Relaxed structures: ZrS2

One point defect at a time was put into a sheet of ZrS2: S vacancy; Zr vacancy; S-on-Zr antisite. The perfect cell has 36 atoms. Its lattice was held, and the atoms relaxed.

A neutral Zr vacancy in a sheet of ZrS2, 36-atom cell, spin-polarized, relaxed in LDA (GPAW):
35
Lattice="0 12.4645 0 -10.7945 -6.2322 0 0 0 15.9226" pbc="T T F"
S -7.183 -2.068 6.506
S -3.62 -2.09 6.506
S -8.994 1.022 6.506
S -5.412 1.046 6.506
S -7.174 4.142 6.506
S -3.612 4.164 6.506
S 0 4.18 6.506
S -5.382 7.278 6.506
S -1.8 7.254 6.506
S -8.995 -5.193 6.629
S -1.8 1.039 6.629
S 0 10.386 6.629
Zr -9.012 -3.145 7.961
Zr -5.397 -3.116 7.961
Zr -7.196 0 7.961
Zr -3.565 0 7.961
Zr -9.012 3.145 7.961
Zr -5.397 3.116 7.961
Zr -1.782 3.087 7.961
Zr -7.23 6.232 7.961
Zr -3.598 6.232 7.961
Zr 0 6.232 7.961
Zr -1.782 9.377 7.961
S -1.8 -1.039 9.293
S 0 2.078 9.293
S -8.995 5.193 9.293
S -7.174 -4.142 9.416
S -8.994 -1.022 9.416
S -5.412 -1.046 9.416
S -7.183 2.068 9.416
S -3.62 2.09 9.416
S -5.382 5.186 9.416
S -1.8 5.21 9.416
S -3.612 8.3 9.416
S 0 8.284 9.416
